Relaxed structures: RbGa3

In RbGa3, a fraction x of the Rb atoms was replaced by Cs. Every composition used one cell of 12 atoms with 3 of these sites, and the atoms and the lattice relaxed.

CsGa3 (I-4m2), relaxed in PBE (GPAW):
{"group": "I-4m2", "cell": {"a": 6.518, "c": 15.525}, "sites": [["Cs", "2a", 0, 0, 0], ["Cs", "4f", 0, 0.5, 0.6276], ["Ga", "2b", 0, 0, 0.5], ["Ga", "8i", 0, 0.209, 0.2245], ["Ga", "8i", 0, 0.3062, 0.3892]]}
